Relaxed structures: Y2Hf2O7

Films of Y2Hf2O7 with (010) faces were cut to different thicknesses. Each has the bulk's composition, and bare surfaces. The in-plane lattice was held at the bulk's, and all atoms relaxed.

The (010) surface of Y2Hf2O7 (C2/m), 4.7 Å film, relaxed in PBEsol:
11
Lattice="5.5164 0 0 -1.1734 6.757 0 0 0 16.6026" pbc="T T F"
Y 0 0 6.68
O 4.138 1.608 6.657
O 0.205 5.149 6.657
O 1.363 0.569 8.301
Hf 3.11 1.695 8.301
O 2.171 3.378 8.301
Hf 1.233 5.062 8.301
O 2.98 6.188 8.301
Y 0 0 9.923
O 4.138 1.608 9.946
O 0.205 5.149 9.946

The (010) surface of Y2Hf2O7 (C2/m), 9.4 Å film, relaxed in PBEsol:
22
Lattice="5.5164 0 0 -1.1734 6.757 0 0 0 21.3122" pbc="T T F"
O 4.096 1.568 6.545
O 0.247 5.189 6.545
Y 0 0 6.742
O 2.171 3.378 8.112
Hf 3.081 1.669 8.176
Hf 1.262 5.088 8.176
O 1.408 0.485 8.329
O 2.935 6.271 8.329
O 4.187 1.84 9.8
O 0.156 4.917 9.8
Y 0 0 10.166
Y -0.587 3.378 11.146
O 0.743 1.539 11.512
O 3.6 5.218 11.512
O 3.522 2.893 12.984
O 0.821 3.864 12.984
Hf 1.849 1.71 13.136
Hf 2.494 5.047 13.136
O 2.758 0 13.2
Y -0.587 3.378 14.57
O 0.833 1.81 14.767
O 3.51 4.947 14.767

The (010) surface of Y2Hf2O7 (C2/m), 14.1 Å film, relaxed in PBEsol:
33
Lattice="5.5164 0 0 -1.1734 6.757 0 0 0 26.0219" pbc="T T F"
O 4.109 1.584 6.559
O 0.234 5.173 6.559
Y 0 0 6.722
O 2.171 3.378 8.101
Hf 3.08 1.672 8.184
Hf 1.263 5.085 8.184
O 1.406 0.482 8.308
O 2.937 6.275 8.308
O 4.158 1.837 9.831
O 0.184 4.92 9.831
Y 0 0 10.124
Y -0.587 3.378 11.18
O 0.816 1.568 11.391
O 3.527 5.189 11.391
O 2.758 0 13.011
Hf 1.896 1.744 13.011
O 3.51 2.979 13.011
O 0.833 3.778 13.011
Hf 2.447 5.013 13.011
O 0.816 1.568 14.631
O 3.527 5.189 14.631
Y -0.587 3.378 14.841
Y 0 0 15.898
O 4.158 1.837 16.191
O 0.184 4.92 16.191
O 1.406 0.482 17.714
O 2.937 6.275 17.714
Hf 3.08 1.672 17.838
Hf 1.263 5.085 17.838
O 2.171 3.378 17.92
Y 0 0 19.3
O 4.109 1.584 19.463
O 0.234 5.173 19.463
